Relaxed structures: Cd2HgBr3I3

Hydrostatic pressure was applied to Cd2HgBr3I3. The atoms and the lattice relaxed at each pressure.

Cd2HgBr3I3 (I-4m2), unstable to distortion according to a learned potential, relaxed in PBE+D3(BJ) (VASP):
{"group": "I-4m2", "cell": {"a": 4.863, "c": 25.407}, "sites": [["Br", "2d", 0, 0.5, 0.75], ["Br", "4f", 0, 0.5, 0.619], ["Cd", "4e", 0, 0, 0.3226], ["Hg", "2a", 0, 0, 0], ["I", "2c", 0, 0.5, 0.25], ["I", "4f", 0, 0.5, 0.0602]]}

Cd2HgBr3I3 (I-4m2), at 0.5 GPa, relaxed in PBE+D3(BJ) (VASP):
{"group": "I-4m2", "cell": {"a": 4.868, "c": 24.668}, "sites": [["Br", "2d", 0, 0.5, 0.75], ["Br", "4f", 0, 0.5, 0.616], ["Cd", "4e", 0, 0, 0.3243], ["Hg", "2a", 0, 0, 0], ["I", "2c", 0, 0.5, 0.25], ["I", "4f", 0, 0.5, 0.0613]]}

Cd2HgBr3I3 (I-4m2), at 1 GPa, relaxed in PBE+D3(BJ) (VASP):
{"group": "I-4m2", "cell": {"a": 4.867, "c": 24.182}, "sites": [["Br", "2d", 0, 0.5, 0.75], ["Br", "4f", 0, 0.5, 0.614], ["Cd", "4e", 0, 0, 0.3255], ["Hg", "2a", 0, 0, 0], ["I", "2c", 0, 0.5, 0.25], ["I", "4f", 0, 0.5, 0.0622]]}

Cd2HgBr3I3 (I-4m2), at 2 GPa, relaxed in PBE+D3(BJ) (VASP):
{"group": "I-4m2", "cell": {"a": 4.856, "c": 23.511}, "sites": [["Br", "2d", 0, 0.5, 0.75], ["Br", "4f", 0, 0.5, 0.6114], ["Cd", "4e", 0, 0, 0.327], ["Hg", "2a", 0, 0, 0], ["I", "2c", 0, 0.5, 0.25], ["I", "4f", 0, 0.5, 0.0635]]}
